Relaxed structures: TiAu3Zn2

Films of TiAu3Zn2 with (110) faces were cut to different thicknesses. Each has the bulk's composition, and bare surfaces. The in-plane lattice was held at the bulk's, and all atoms relaxed.

TiAu3Zn2 (P4/mmm), spin-polarized, relaxed in PBEsol:
{"group": "P4/mmm", "cell": {"a": 3.02, "c": 10.358}, "sites": [["Au", "1d", 0.5, 0.5, 0.5], ["Au", "2h", 0.5, 0.5, 0.173], ["Ti", "1a", 0, 0, 0], ["Zn", "2g", 0, 0, 0.3367]]}

TiAu3Zn2 (P4/mmm), spin-polarized, relaxed in r2SCAN+D3(BJ)-ATM:
{"group": "P4/mmm", "cell": {"a": 3.04, "c": 10.353}, "sites": [["Au", "1d", 0.5, 0.5, 0.5], ["Au", "2h", 0.5, 0.5, 0.1753], ["Ti", "1a", 0, 0, 0], ["Zn", "2g", 0, 0, 0.3373]]}

The (110) surface of TiAu3Zn2 (P4/mmm), 4.3 Å film, spin-polarized, relaxed in r2SCAN:
12
Lattice="10.3709 0 0 0 4.3158 0 0 0 15.1572" pbc="T T F"
Au 5.185 0 6.339
Zn 3.643 2.158 6.343
Zn 6.728 2.158 6.343
Au 2.041 0 6.585
Au 8.33 0 6.585
Ti 0 2.158 6.743
Ti 0 0 8.414
Au 2.041 2.158 8.572
Au 8.33 2.158 8.572
Zn 3.643 0 8.814
Zn 6.728 0 8.814
Au 5.185 2.158 8.819

The (110) surface of TiAu3Zn2 (P4/mmm), 4.3 Å film, spin-polarized, relaxed in PBEsol:
12
Lattice="10.3541 0 0 0 4.2712 0 0 0 15.1572" pbc="T T F"
Zn 3.622 2.136 6.348
Zn 6.732 2.136 6.348
Au 5.177 0 6.424
Au 2.02 0 6.603
Au 8.334 0 6.603
Ti 0 2.136 6.745
Ti 0 0 8.413
Au 2.02 2.136 8.554
Au 8.334 2.136 8.554
Au 5.177 2.136 8.733
Zn 3.622 0 8.809
Zn 6.732 0 8.809

The (110) surface of TiAu3Zn2 (P4/mmm), 4.3 Å film, spin-polarized, relaxed in r2SCAN+D3(BJ)-ATM:
12
Lattice="10.3449 0 0 0 4.3014 0 0 0 15.1572" pbc="T T F"
Au 5.172 0 6.35
Zn 3.632 2.151 6.34
Zn 6.713 2.151 6.34
Au 2.036 0 6.584
Au 8.309 0 6.584
Ti 0 2.151 6.74
Ti 0 0 8.417
Au 2.036 2.151 8.574
Au 8.309 2.151 8.574
Zn 3.632 0 8.817
Zn 6.713 0 8.817
Au 5.172 2.151 8.807

The (110) surface of TiAu3Zn2 (P4/mmm), 6.5 Å film, spin-polarized, relaxed in r2SCAN:
18
Lattice="10.3709 0 0 0 4.3158 0 0 0 17.3145" pbc="T T F"
Au 5.185 0 6.409
Zn 3.549 2.158 6.351
Zn 6.822 2.158 6.351
Au 1.921 0 6.614
Au 8.45 0 6.614
Ti 0 2.158 6.695
Ti 0 0 8.657
Zn 3.635 0 8.657
Zn 6.736 0 8.657
Au 1.949 2.158 8.657
Au 5.185 2.158 8.657
Au 8.422 2.158 8.657
Ti 0 2.158 10.62
Au 1.921 0 10.701
Au 8.45 0 10.701
Au 5.185 0 10.905
Zn 3.549 2.158 10.964
Zn 6.822 2.158 10.964

The (110) surface of TiAu3Zn2 (P4/mmm), 6.5 Å film, spin-polarized, relaxed in PBEsol:
18
Lattice="10.3541 0 0 0 4.2712 0 0 0 17.3145" pbc="T T F"
Au 5.177 0 6.437
Zn 3.54 2.136 6.358
Zn 6.814 2.136 6.358
Au 1.892 0 6.644
Au 8.462 0 6.644
Ti 0 2.136 6.793
Ti 0 0 8.657
Zn 3.632 0 8.657
Zn 6.722 0 8.657
Au 1.947 2.136 8.657
Au 5.177 2.136 8.657
Au 8.407 2.136 8.657
Ti 0 2.136 10.522
Au 1.892 0 10.67
Au 8.462 0 10.67
Au 5.177 0 10.877
Zn 3.54 2.136 10.957
Zn 6.814 2.136 10.957

The (110) surface of TiAu3Zn2 (P4/mmm), 8.6 Å film, spin-polarized, relaxed in r2SCAN:
24
Lattice="10.3709 0 0 0 4.3158 0 0 0 19.4717" pbc="T T F"
Zn 3.524 2.158 6.403
Zn 6.847 2.158 6.403
Au 5.185 0 6.485
Au 1.952 0 6.564
Au 8.419 0 6.564
Ti 0 2.158 6.602
Ti 0 0 8.495
Au 5.185 2.158 8.64
Zn 3.544 0 8.675
Zn 6.827 0 8.675
Au 1.798 2.158 8.736
Au 8.573 2.158 8.736
Au 1.798 0 10.735
Au 8.573 0 10.735
Au 5.185 0 10.831
Zn 3.544 2.158 10.797
Zn 6.827 2.158 10.797
Ti 0 2.158 10.976
Ti 0 0 12.869
Au 1.952 2.158 12.908
Au 8.419 2.158 12.908
Au 5.185 2.158 12.987
Zn 3.524 0 13.069
Zn 6.847 0 13.069

The (110) surface of TiAu3Zn2 (P4/mmm), 8.6 Å film, spin-polarized, relaxed in PBEsol:
24
Lattice="10.3541 0 0 0 4.2712 0 0 0 19.4717" pbc="T T F"
Zn 3.497 2.136 6.469
Zn 6.857 2.136 6.469
Au 1.878 0 6.596
Au 5.177 0 6.574
Au 8.476 0 6.596
Ti 0 2.136 6.612
Ti 0 0 8.553
Zn 3.509 0 8.683
Zn 6.845 0 8.683
Au 1.782 2.136 8.726
Au 5.177 2.136 8.67
Au 8.572 2.136 8.726
Au 1.782 0 10.746
Au 8.572 0 10.746
Au 5.177 0 10.802
Zn 3.509 2.136 10.789
Zn 6.845 2.136 10.789
Ti 0 2.136 10.919
Ti 0 0 12.86
Au 1.878 2.136 12.876
Au 5.177 2.136 12.897
Au 8.476 2.136 12.876
Zn 3.497 0 13.003
Zn 6.857 0 13.003

The (110) surface of TiAu3Zn2 (P4/mmm), 8.6 Å film, spin-polarized, relaxed in r2SCAN+D3(BJ)-ATM:
24
Lattice="10.3449 0 0 0 4.3014 0 0 0 19.4717" pbc="T T F"
Zn 3.515 2.151 6.413
Zn 6.83 2.151 6.413
Au 5.172 0 6.494
Au 1.943 0 6.571
Au 8.402 0 6.571
Ti 0 2.151 6.607
Ti 0 0 8.506
Au 5.172 2.151 8.646
Zn 3.535 0 8.677
Zn 6.81 0 8.677
Au 1.799 2.151 8.738
Au 8.546 2.151 8.738
Au 1.799 0 10.734
Au 8.546 0 10.734
Au 5.172 0 10.825
Zn 3.535 2.151 10.794
Zn 6.81 2.151 10.794
Ti 0 2.151 10.966
Ti 0 0 12.865
Au 1.943 2.151 12.901
Au 8.402 2.151 12.901
Au 5.172 2.151 12.978
Zn 3.515 0 13.059
Zn 6.83 0 13.059

The (110) surface of TiAu3Zn2 (P4/mmm), 10.8 Å film, spin-polarized, relaxed in r2SCAN:
30
Lattice="10.3709 0 0 0 4.3158 0 0 0 21.629" pbc="T T F"
Zn 3.552 2.158 6.392
Zn 6.819 2.158 6.392
Au 5.185 0 6.503
Au 1.938 0 6.57
Au 8.433 0 6.57
Ti 0 2.158 6.615
Ti 0 0 8.533
Zn 3.537 0 8.698
Zn 6.834 0 8.698
Au 1.86 2.158 8.696
Au 5.185 2.158 8.689
Au 8.511 2.158 8.696
Au 1.742 0 10.814
Au 5.185 0 10.814
Au 8.629 0 10.814
Ti 0 2.158 10.814
Zn 3.49 2.158 10.814
Zn 6.881 2.158 10.814
Zn 3.537 0 12.931
Zn 6.834 0 12.931
Au 1.86 2.158 12.933
Au 5.185 2.158 12.94
Au 8.511 2.158 12.933
Ti 0 0 13.096
Ti 0 2.158 15.014
Au 1.938 0 15.059
Au 5.185 0 15.126
Au 8.433 0 15.059
Zn 3.552 2.158 15.237
Zn 6.819 2.158 15.237

The (110) surface of TiAu3Zn2 (P4/mmm), 10.8 Å film, spin-polarized, relaxed in PBEsol:
30
Lattice="10.3541 0 0 0 4.2712 0 0 0 21.629" pbc="T T F"
Zn 3.518 2.136 6.449
Zn 6.836 2.136 6.449
Au 1.89 0 6.611
Au 5.177 0 6.593
Au 8.465 0 6.611
Ti 0 2.136 6.659
Ti 0 0 8.579
Zn 3.511 0 8.721
Zn 6.843 0 8.721
Au 1.828 2.136 8.715
Au 5.177 2.136 8.705
Au 8.526 2.136 8.715
Au 1.73 0 10.814
Au 5.177 0 10.814
Au 8.624 0 10.814
Ti 0 2.136 10.814
Zn 3.481 2.136 10.814
Zn 6.874 2.136 10.814
Zn 3.511 0 12.908
Zn 6.843 0 12.908
Au 1.828 2.136 12.914
Au 5.177 2.136 12.924
Au 8.526 2.136 12.914
Ti 0 0 13.05
Au 1.89 0 15.018
Au 5.177 0 15.036
Au 8.465 0 15.018
Ti 0 2.136 14.97
Zn 3.518 2.136 15.18
Zn 6.836 2.136 15.18

The (110) surface of TiAu3Zn2 (P4/mmm), 10.8 Å film, spin-polarized, relaxed in r2SCAN+D3(BJ)-ATM:
30
Lattice="10.3449 0 0 0 4.3014 0 0 0 21.629" pbc="T T F"
Zn 3.541 2.151 6.402
Zn 6.804 2.151 6.402
Au 5.172 0 6.514
Au 1.93 0 6.579
Au 8.415 0 6.579
Ti 0 2.151 6.621
Ti 0 0 8.546
Zn 3.528 0 8.703
Zn 6.817 0 8.703
Au 1.857 2.151 8.702
Au 5.172 2.151 8.692
Au 8.488 2.151 8.702
Au 1.744 0 10.814
Au 5.172 0 10.814
Au 8.601 0 10.814
Ti 0 2.151 10.814
Zn 3.485 2.151 10.814
Zn 6.86 2.151 10.814
Zn 3.528 0 12.926
Zn 6.817 0 12.926
Au 1.857 2.151 12.927
Au 5.172 2.151 12.937
Au 8.488 2.151 12.927
Ti 0 0 13.083
Au 1.93 0 15.05
Au 8.415 0 15.05
Ti 0 2.151 15.008
Au 5.172 0 15.115
Zn 3.541 2.151 15.227
Zn 6.804 2.151 15.227
